Tetragonal Ti4NiPd from first principles

This crystal was modelled from Ti4RhPd (P4/mmm) by replacing Rh by Ni.

Method
We optimised the atoms and lattice with plane-wave r2SCAN in our DFT code, keeping the symmetry. For comparison we relaxed it with the hybrid HSE06 (our DFT code), PBEsol (our DFT code) and the machine-learned potential PET-OMat-S.

Computing times, on virtual CPUs of a shared AMD EPYC server
Method | k-points | One run
r2SCAN (our DFT code) | 12×12×4 | 51 s on 1 CPU
PBEsol (our DFT code) | 12×12×4 | 31 s on 1 CPU
mBEEF (VASP) | 12×12×4 | not given
r2SCAN (our DFT code, second run) | 12×12×4 | 32 s on 1 CPU
HSE06 (our DFT code) | 10×10×3 | 39 s on 4 CPUs
PET-OMat-S | n/a | under 1 s on 1 CPU
One run is the wall time to compute the 6-atom cell from scratch, at fixed geometry with those k-points, plus any analysis of its bands, orbitals and charges, which differs between methods.

The properties listed below are for a state with no moment on Ni. HSE06 tends to make a metal's bands too wide and its moments too large, so a GGA is often nearer to measurement. The density of states is a broadened average over interpolated bands, and can be 20% or more from the value at the Fermi level itself.

Structure
The crystal is tetragonal (P4/mmm). Its primitive cell in extended XYZ format, in Å:
6
Lattice="-3.037 0 0 0 -3.037 0 0 0 9.8836" pbc="T T T"
Ti 0 0 3.253
Ti 0 0 6.63
Ti -1.518 -1.518 1.491
Ti -1.518 -1.518 8.392
Ni 0 0 0
Pd -1.518 -1.518 4.942

Properties
Formation energy (eV/atom): r2SCAN gives −0.378, HSE06 gives −0.390, PBEsol gives −0.387, PET-OMat-S gives −0.378
Volume per atom (Å³): r2SCAN gives 15.19, HSE06 gives 15.13, PBEsol gives 14.84, PET-OMat-S gives 15.41
Bulk modulus (GPa): HSE06 gives 156, PBEsol gives 155, PET-OMat-S gives 135
Density of states at E_F (states/eV per atom): r2SCAN gives 0.66, HSE06 gives 0.51, PBEsol gives 0.71
Shear modulus (GPa): HSE06 gives 61, PBEsol gives 64, PET-OMat-S gives 48
Debye temperature from elasticity (K): HSE06 gives 411, PBEsol gives 420, PET-OMat-S gives 367
Highest phonon at Γ (cm⁻¹): r2SCAN gives 323, HSE06 gives 331, PBEsol gives 321, PET-OMat-S gives 305

It has no band gap in r2SCAN, and the states at the Fermi level are mainly Ti d. It has none in HSE06 either.

Stability
At 0 K, r2SCAN finds no imaginary vibration at the zone centre.